Relaxed structures: Mg4Rh5Zn

Films of Mg4Rh5Zn with (110) faces were cut to different thicknesses. Each has the bulk's composition, and bare surfaces. The in-plane lattice was held at the bulk's, and all atoms relaxed.

The (110) surface of Mg4Rh5Zn (P4/mmm), 4.3 Å film, relaxed in r2SCAN:
20
Lattice="15.3384 0 0 0 4.3424 0 0 0 15.1643" pbc="T T F"
Mg 1.562 2.171 6.082
Mg 13.777 2.171 6.082
Mg 4.722 2.171 6.24
Mg 10.616 2.171 6.24
Zn 7.669 2.171 6.267
Rh 6.305 0 6.746
Rh 9.034 0 6.746
Rh 0 0 6.916
Rh 3.034 0 6.894
Rh 12.305 0 6.894
Rh 0 2.171 8.249
Rh 3.034 2.171 8.27
Rh 12.305 2.171 8.27
Rh 6.305 2.171 8.419
Rh 9.034 2.171 8.419
Mg 4.722 0 8.924
Zn 7.669 0 8.897
Mg 10.616 0 8.924
Mg 1.562 0 9.082
Mg 13.777 0 9.082

The (110) surface of Mg4Rh5Zn (P4/mmm), 4.3 Å film, relaxed in PBEsol:
20
Lattice="15.3067 0 0 0 4.3287 0 0 0 15.1643" pbc="T T F"
Mg 1.539 2.164 6.003
Mg 13.768 2.164 6.003
Mg 4.686 2.164 6.239
Zn 7.653 2.164 6.223
Mg 10.621 2.164 6.239
Rh 6.305 0 6.782
Rh 9.002 0 6.782
Rh 2.937 0 6.926
Rh 12.37 0 6.926
Rh 0 0 6.952
Rh 0 2.164 8.212
Rh 2.937 2.164 8.238
Rh 12.37 2.164 8.238
Rh 6.305 2.164 8.383
Rh 9.002 2.164 8.383
Mg 4.686 0 8.926
Zn 7.653 0 8.942
Mg 10.621 0 8.926
Mg 1.539 0 9.162
Mg 13.768 0 9.162

The (110) surface of Mg4Rh5Zn (P4/mmm), 6.5 Å film, relaxed in r2SCAN:
30
Lattice="15.3384 0 0 0 4.3424 0 0 0 17.3286" pbc="T T F"
Mg 1.573 2.171 6.441
Mg 4.697 2.171 6.394
Mg 10.641 2.171 6.394
Mg 13.766 2.171 6.441
Zn 7.669 2.171 6.521
Rh 0 0 6.594
Rh 3.12 0 6.584
Rh 6.278 0 6.605
Rh 9.06 0 6.605
Rh 12.218 0 6.584
Mg 1.567 0 8.664
Mg 4.664 0 8.664
Zn 7.669 0 8.664
Mg 10.675 0 8.664
Mg 13.771 0 8.664
Rh 0 2.171 8.664
Rh 3.135 2.171 8.664
Rh 6.196 2.171 8.664
Rh 9.142 2.171 8.664
Rh 12.204 2.171 8.664
Rh 0 0 10.735
Rh 3.12 0 10.745
Rh 6.278 0 10.724
Rh 9.06 0 10.724
Rh 12.218 0 10.745
Zn 7.669 2.171 10.808
Mg 1.573 2.171 10.888
Mg 4.697 2.171 10.935
Mg 10.641 2.171 10.935
Mg 13.766 2.171 10.888

The (110) surface of Mg4Rh5Zn (P4/mmm), 6.5 Å film, relaxed in PBEsol:
30
Lattice="15.3067 0 0 0 4.3287 0 0 0 17.3286" pbc="T T F"
Mg 1.571 2.164 6.427
Mg 4.694 2.164 6.374
Mg 10.612 2.164 6.374
Mg 13.735 2.164 6.427
Zn 7.653 2.164 6.518
Rh 0 0 6.615
Rh 3.12 0 6.605
Rh 6.272 0 6.613
Rh 9.035 0 6.613
Rh 12.186 0 6.605
Mg 1.568 0 8.664
Mg 4.667 0 8.664
Zn 7.653 0 8.664
Mg 10.64 0 8.664
Mg 13.739 0 8.664
Rh 0 2.164 8.664
Rh 3.141 2.164 8.664
Rh 6.192 2.164 8.664
Rh 9.115 2.164 8.664
Rh 12.165 2.164 8.664
Rh 0 0 10.714
Rh 3.12 0 10.724
Rh 6.272 0 10.716
Rh 9.035 0 10.716
Rh 12.186 0 10.724
Zn 7.653 2.164 10.811
Mg 1.571 2.164 10.902
Mg 13.735 2.164 10.902
Mg 4.694 2.164 10.954
Mg 10.612 2.164 10.954

The (110) surface of Mg4Rh5Zn (P4/mmm), 8.7 Å film, relaxed in r2SCAN:
40
Lattice="15.3384 0 0 0 4.3424 0 0 0 19.493" pbc="T T F"
Mg 1.555 2.171 6.384
Mg 4.701 2.171 6.378
Mg 10.637 2.171 6.378
Mg 13.783 2.171 6.384
Zn 7.669 2.171 6.507
Rh 0 0 6.596
Rh 3.1 0 6.599
Rh 6.291 0 6.65
Rh 9.047 0 6.65
Rh 12.239 0 6.599
Rh 0 2.171 8.605
Rh 3.105 2.171 8.602
Rh 6.201 2.171 8.636
Rh 9.137 2.171 8.636
Rh 12.233 2.171 8.602
Mg 1.551 0 8.713
Mg 4.645 0 8.703
Mg 10.694 0 8.703
Mg 13.788 0 8.713
Zn 7.669 0 8.767
Zn 7.669 2.171 10.726
Mg 1.551 2.171 10.78
Mg 4.645 2.171 10.789
Mg 10.694 2.171 10.789
Mg 13.788 2.171 10.78
Rh 0 0 10.888
Rh 3.105 0 10.891
Rh 6.201 0 10.857
Rh 9.137 0 10.857
Rh 12.233 0 10.891
Rh 6.291 2.171 12.843
Rh 9.047 2.171 12.843
Rh 0 2.171 12.897
Rh 3.1 2.171 12.893
Rh 12.239 2.171 12.893
Zn 7.669 0 12.986
Mg 1.555 0 13.109
Mg 4.701 0 13.115
Mg 10.637 0 13.115
Mg 13.783 0 13.109

The (110) surface of Mg4Rh5Zn (P4/mmm), 8.7 Å film, relaxed in PBEsol:
40
Lattice="15.3067 0 0 0 4.3287 0 0 0 19.493" pbc="T T F"
Mg 1.559 2.164 6.321
Mg 4.705 2.164 6.317
Mg 10.602 2.164 6.317
Mg 13.748 2.164 6.321
Zn 7.653 2.164 6.458
Rh 0 0 6.668
Rh 3.101 0 6.663
Rh 6.289 0 6.691
Rh 9.017 0 6.691
Rh 12.206 0 6.663
Rh 3.111 2.164 8.543
Rh 12.195 2.164 8.543
Rh 0 2.164 8.552
Rh 6.2 2.164 8.591
Rh 9.107 2.164 8.591
Mg 4.649 0 8.747
Mg 10.658 0 8.747
Mg 1.557 0 8.764
Zn 7.653 0 8.81
Mg 13.75 0 8.764
Mg 1.557 2.164 10.729
Mg 4.649 2.164 10.746
Zn 7.653 2.164 10.683
Mg 10.658 2.164 10.746
Mg 13.75 2.164 10.729
Rh 0 0 10.941
Rh 6.2 0 10.902
Rh 9.107 0 10.902
Rh 3.111 0 10.95
Rh 12.195 0 10.95
Rh 0 2.164 12.825
Rh 3.101 2.164 12.83
Rh 6.289 2.164 12.802
Rh 9.017 2.164 12.802
Rh 12.206 2.164 12.83
Zn 7.653 0 13.035
Mg 1.559 0 13.172
Mg 4.705 0 13.176
Mg 10.602 0 13.176
Mg 13.748 0 13.172
